Relaxed structures: Cs2CuAlBr6

In Cs2CuAlBr6, every Br atom was replaced by Cl or I. Each began in the structure of Cs2CuAlBr6, and the atoms and the lattice relaxed within its symmetry.

Cs2CuAlCl6 (Fm-3m), unstable to distortion according to a learned potential, relaxed in PBE:
{"group": "Fm-3m", "cell": {"a": 10.102}, "sites": [["Al", "4a", 0, 0, 0], ["Cl", "24e", 0, 0, 0.2368], ["Cs", "8c", 0.25, 0.25, 0.25], ["Cu", "4b", 0, 0, 0.5]]}

Cs2CuAlCl6 (Fm-3m), held on the lattice of Cs2CuAlBr6, relaxed in PBE:
{"group": "Fm-3m", "cell": {"a": 10.674}, "sites": [["Al", "4a", 0, 0, 0], ["Cl", "24e", 0, 0, 0.2273], ["Cs", "8c", 0.25, 0.25, 0.25], ["Cu", "4b", 0, 0, 0.5]]}
